Ca4Nb2O9 (P63/m)

Ca4Nb2O9 was derived from Ba4Nb2O9 (P63/m) by replacing Ba by Ca.

Method
Structure relaxed by HSE06 in the program VASP. Also run on that structure: TASK (VASP). Relaxed separately: r2SCAN (VASP) and the machine-learned potential SevenNet-l3i5.

Computing times, on virtual CPUs of a shared AMD EPYC server
Method | k-points | One run
HSE06 (VASP) | 3×3×1 | 25 min on 16 CPUs
r2SCAN (VASP) | 5×5×2 | 4.1 min on 12 CPUs
TASK (VASP) | 5×5×2 | 23 min on 8 CPUs
LC-ωPBE (VASP) | 3×3×1 | 16 min on 16 CPUs
SevenNet-l3i5 | n/a | 2.2 s on 1 CPU
One run is the wall time to compute the 30-atom cell from scratch, at fixed geometry with those k-points, plus any analysis of its bands, orbitals and charges, which differs between methods. Semilocal runs correct the energies, forces and stresses of HSE06 (VASP) for a coarse k-mesh, and a single run's time leaves them out.

TASK is a meta-GGA for band gaps, whose exchange depends strongly on the kinetic energy density, with LDA correlation. The HSE06 k-mesh is coarse, which can put its gap about 0.1 eV off.

Structure
The crystal is hexagonal, P63/m (No. 176), with a = 5.654 Å, c = 15.088 Å. Its sites are O 6h (0.4278, 0.0325, 1/4), 12i (0.3460, 0.2862, 0.0988); Nb 4f (2/3, 1/3, 0.1500); Ca 2a (0, 0, 1/4), 2b (0, 0, 0), 4f (1/3, 2/3, 0.1441). Nb has 6 O at 1.86 to 2.17 Å.

Properties
Property | Method and value
Band gap (eV) | HSE06 gives 5.68, r2SCAN gives 4.45, TASK gives 5.14
Formation energy (eV/atom) | HSE06 gives −3.104, r2SCAN gives −3.266, SevenNet-l3i5 gives −2.915
Volume per atom (Å³) | HSE06 gives 13.92, r2SCAN gives 13.94, SevenNet-l3i5 gives 14.38
Bulk modulus (GPa) | SevenNet-l3i5 gives 97
Harmonic-mean electron mass (m_e) | r2SCAN gives 2.037
Harmonic-mean hole mass (m_e) | r2SCAN gives 2.47

In HSE06 the gap is indirect; the conduction edge is mainly Nb d. LC-ωPBE typically makes a semiconductor's gap 4.5 eV too wide. The hybrid LC-ωPBE in the program VASP disagrees on the band gap, giving 11.31 eV.

Stability
At 0 K, SevenNet-l3i5 finds it unstable, with imaginary vibration at the zone centre (down to 71i cm⁻¹).